Relaxed structures: WMoSe2Te2

A uniaxial stress strained WMoSe2Te2 along [11-20]. Positive strain is tensile. Indices refer to the conventional cell of the ordered crystal (P-6m2). The atoms and the rest of the lattice relaxed, so that the only stress is the imposed one.

WMoSe2Te2 (P-6m2), -2% uniaxial strain along [11-20], relaxed in rev-vdW-DF2 (VASP):
{"group": "Amm2", "cell": {"a": 13.666, "b": 3.344, "c": 5.933}, "sites": [["Mo", "2a", 0, 0, 0.9999], ["Se", "4c", 0.3787, 0, 0.9983], ["Te", "4c", 0.1371, 0, 0.6685], ["W", "2b", 0.5, 0, 0.6665]]}

WMoSe2Te2 (P-6m2), -1% uniaxial strain along [11-20], relaxed in rev-vdW-DF2 (VASP):
{"group": "Amm2", "cell": {"a": 13.639, "b": 3.378, "c": 5.922}, "sites": [["Mo", "2a", 0, 0, 0], ["Se", "4c", 0.3788, 0, 0.999], ["Te", "4c", 0.137, 0, 0.6677], ["W", "2b", 0.5, 0, 0.6665]]}

WMoSe2Te2 (P-6m2), +1% uniaxial strain along [11-20], relaxed in rev-vdW-DF2 (VASP):
{"group": "Amm2", "cell": {"a": 13.587, "b": 3.446, "c": 5.897}, "sites": [["Mo", "2a", 0, 0, 0.0002], ["Se", "4c", 0.379, 0, 0.9989], ["Te", "4c", 0.1367, 0, 0.3345], ["W", "2b", 0.5, 0, 0.333]]}

WMoSe2Te2 (P-6m2), +2% uniaxial strain along [11-20], relaxed in rev-vdW-DF2 (VASP):
{"group": "Amm2", "cell": {"a": 13.56, "b": 3.481, "c": 5.884}, "sites": [["Mo", "2a", 0, 0, 0.0006], ["Se", "4c", 0.3791, 0, 0.9975], ["Te", "4c", 0.1365, 0, 0.336], ["W", "2b", 0.5, 0, 0.3324]]}

WMoSe2Te2 (P-6m2), +2% uniaxial strain along [11-20], other dimensions held, relaxed in rev-vdW-DF2 (VASP):
{"group": "Amm2", "cell": {"a": 13.623, "b": 3.481, "c": 5.91}, "sites": [["Mo", "2a", 0, 0, 0.0004], ["Se", "4c", 0.3798, 0, 0.998], ["Te", "4c", 0.1358, 0, 0.3355], ["W", "2b", 0.5, 0, 0.3326]]}
